Relaxed structures: LiN3

Films of LiN3 with (11-20) faces were cut to different thicknesses. Each has the bulk's composition, and bare surfaces. The in-plane lattice was held at the bulk's, and all atoms relaxed.

The (11-20) surface of LiN3 (R-3m), 4.9 Å film, relaxed in r2SCAN (VASP):
12
Lattice="5.1185 0.007 0 -2.0507 5.2129 0 0 0 16.2444" pbc="T T F"
N 2.596 0.018 6.46
N 3.531 0.734 6.463
N -0.39 4.515 6.463
Li -0.989 2.621 6.718
Li 0.037 0.014 8.122
N 0.555 2.036 8.122
N 1.57 2.624 8.122
N 2.586 3.213 8.122
Li -0.989 2.621 9.527
N 2.596 0.018 9.785
N 3.531 0.734 9.782
N -0.39 4.515 9.782

The (11-20) surface of LiN3 (R-3m), 4.9 Å film, relaxed in PBEsol (Quantum ESPRESSO):
12
Lattice="5.12 -0.0006 0 -2.0591 5.2343 0 0 0 16.2444" pbc="T T F"
N 2.597 0.014 6.457
N 3.524 0.745 6.461
N -0.39 4.518 6.461
Li -0.993 2.632 6.722
Li 0.037 0.014 8.122
N 0.549 2.042 8.122
N 1.567 2.631 8.122
N 2.585 3.22 8.122
Li -0.993 2.632 9.523
N 2.597 0.014 9.787
N 3.524 0.745 9.783
N -0.39 4.518 9.783

The (11-20) surface of LiN3 (R-3m), 4.9 Å film, relaxed in HSE06 (VASP):
12
Lattice="5.1258 -0.026 0 -2.0873 5.306 0 0 0 16.2444" pbc="T T F"
N 2.599 0.001 6.411
N 3.498 0.751 6.418
N -0.387 4.558 6.418
Li -1.007 2.667 6.692
Li 0.037 0.014 8.122
N 0.553 2.057 8.122
N 1.556 2.654 8.122
N 2.559 3.252 8.122
Li -1.007 2.667 9.552
N 2.599 0.001 9.833
N 3.498 0.751 9.826
N -0.387 4.558 9.826

The (11-20) surface of LiN3 (R-3m), 6.5 Å film, relaxed in r2SCAN (VASP):
16
Lattice="5.1185 0.007 0 -2.0507 5.2129 0 0 0 17.8666" pbc="T T F"
N 2.596 0.018 6.366
N 3.529 0.735 6.366
N -0.388 4.514 6.366
Li -0.989 2.621 6.845
Li 0.037 0.014 7.572
N 0.617 1.937 7.999
N 1.57 2.624 7.995
N 2.524 3.312 7.999
N 2.596 0.018 9.872
N 3.549 0.705 9.868
N -0.408 4.543 9.868
Li -0.989 2.621 10.294
Li 0.037 0.014 11.022
N 0.637 1.907 11.501
N 1.57 2.624 11.501
N 2.503 3.341 11.501

The (11-20) surface of LiN3 (R-3m), 6.5 Å film, relaxed in PBEsol (Quantum ESPRESSO):
16
Lattice="5.12 -0.0006 0 -2.0591 5.2343 0 0 0 17.8666" pbc="T T F"
N 2.597 0.014 6.348
N 3.521 0.745 6.348
N -0.387 4.517 6.348
Li -0.993 2.632 6.847
Li 0.037 0.014 7.499
N 1.567 2.631 7.948
N 0.628 1.921 7.953
N 2.507 3.341 7.953
N 2.597 0.014 9.918
N 3.536 0.724 9.913
N -0.402 4.538 9.913
Li -0.993 2.632 10.368
Li 0.037 0.014 11.02
N 0.642 1.9 11.519
N 1.567 2.631 11.519
N 2.492 3.362 11.519

The (11-20) surface of LiN3 (R-3m), 6.5 Å film, relaxed in HSE06 (VASP):
16
Lattice="5.1258 -0.026 0 -2.0873 5.306 0 0 0 17.8666" pbc="T T F"
N 2.599 0.001 6.293
N 3.511 0.734 6.295
N -0.399 4.574 6.295
Li -1.007 2.667 6.828
Li 0.037 0.014 7.397
N 0.635 1.935 7.891
N 1.556 2.654 7.887
N 2.477 3.374 7.891
N 2.599 0.001 9.979
N 3.52 0.721 9.976
N -0.409 4.588 9.976
Li -1.007 2.667 10.469
Li 0.037 0.014 11.039
N 0.644 1.921 11.572
N 1.556 2.654 11.574
N 2.467 3.387 11.572

The (11-20) surface of LiN3 (R-3m), 8.1 Å film, relaxed in r2SCAN (VASP):
20
Lattice="5.1185 0.007 0 -2.0507 5.2129 0 0 0 19.4888" pbc="T T F"
N 2.596 0.018 6.458
N 3.554 0.704 6.46
N -0.413 4.545 6.46
Li -0.989 2.621 6.775
Li 0.037 0.014 7.98
N 0.53 2.078 8.107
N 1.57 2.624 8.104
N 2.611 3.171 8.107
N 2.596 0.018 9.744
N 3.646 0.554 9.744
Li -0.989 2.621 9.744
N -0.505 4.695 9.744
N 0.53 2.078 11.382
N 1.57 2.624 11.385
N 2.611 3.171 11.382
Li 0.037 0.014 11.509
Li -0.989 2.621 12.714
N 2.596 0.018 13.031
N 3.554 0.704 13.029
N -0.413 4.545 13.029

The (11-20) surface of LiN3 (R-3m), 8.1 Å film, relaxed in PBEsol (Quantum ESPRESSO):
20
Lattice="5.12 -0.0006 0 -2.0591 5.2343 0 0 0 19.4888" pbc="T T F"
N 2.597 0.014 6.45
N 3.549 0.712 6.454
N -0.415 4.551 6.454
Li -0.993 2.632 6.761
Li 0.037 0.014 7.98
N 0.522 2.089 8.102
N 1.567 2.631 8.099
N 2.612 3.174 8.102
N 2.597 0.014 9.744
N 3.651 0.546 9.744
Li -0.993 2.632 9.744
N -0.517 4.716 9.744
N 0.522 2.089 11.387
N 1.567 2.631 11.39
N 2.612 3.174 11.387
Li 0.037 0.014 11.509
Li -0.993 2.632 12.728
N 2.597 0.014 13.039
N 3.549 0.712 13.035
N -0.415 4.551 13.035

The (11-20) surface of LiN3 (R-3m), 8.1 Å film, relaxed in HSE06 (VASP):
20
Lattice="5.1258 -0.026 0 -2.0873 5.306 0 0 0 19.4888" pbc="T T F"
N 2.599 0.001 6.357
N 3.536 0.704 6.363
N -0.424 4.604 6.363
Li -1.007 2.667 6.704
Li 0.037 0.014 7.843
N 0.537 2.082 8.023
N 1.556 2.654 8.019
N 2.574 3.226 8.023
N 2.599 0.001 9.744
N 3.602 0.607 9.744
Li -1.007 2.667 9.744
N -0.49 4.701 9.744
N 0.537 2.082 11.466
N 1.556 2.654 11.469
N 2.574 3.226 11.466
Li 0.037 0.014 11.646
Li -1.007 2.667 12.785
N 2.599 0.001 13.131
N 3.536 0.704 13.126
N -0.424 4.604 13.126

The (11-20) surface of LiN3 (R-3m), 9.7 Å film, relaxed in r2SCAN (VASP):
24
Lattice="5.1185 0.007 0 -2.0507 5.2129 0 0 0 21.1111" pbc="T T F"
N 2.596 0.018 6.464
N 3.555 0.702 6.465
N -0.414 4.547 6.465
Li -0.989 2.621 6.798
Li 0.037 0.014 7.926
N 0.533 2.071 8.108
N 1.57 2.624 8.105
N 2.608 3.178 8.108
N 2.596 0.018 9.739
N 3.658 0.527 9.736
N -0.517 4.722 9.736
Li -0.989 2.621 9.858
Li 0.037 0.014 11.253
N 0.508 2.115 11.375
N 1.57 2.624 11.372
N 2.633 3.134 11.375
N 2.596 0.018 13.006
N 3.633 0.571 13.003
N -0.492 4.678 13.003
Li -0.989 2.621 13.185
Li 0.037 0.014 14.313
N 0.611 1.941 14.646
N 1.57 2.624 14.648
N 2.53 3.308 14.646

The (11-20) surface of LiN3 (R-3m), 9.7 Å film, relaxed in PBEsol (Quantum ESPRESSO):
24
Lattice="5.12 -0.0006 0 -2.0591 5.2343 0 0 0 21.1111" pbc="T T F"
N 2.597 0.014 6.434
N 3.552 0.708 6.437
N -0.418 4.555 6.437
Li -0.993 2.632 6.781
Li 0.037 0.014 7.88
N 0.531 2.071 8.082
N 1.567 2.631 8.078
N 2.603 3.191 8.082
N 2.597 0.014 9.737
N 3.657 0.533 9.734
N -0.523 4.73 9.734
Li -0.993 2.632 9.873
Li 0.037 0.014 11.238
N 0.507 2.113 11.377
N 1.567 2.631 11.374
N 2.628 3.15 11.377
N 2.597 0.014 13.034
N 3.633 0.574 13.029
N -0.499 4.688 13.029
Li -0.993 2.632 13.232
Li 0.037 0.014 14.33
N 0.612 1.937 14.674
N 1.567 2.631 14.677
N 2.522 3.325 14.674
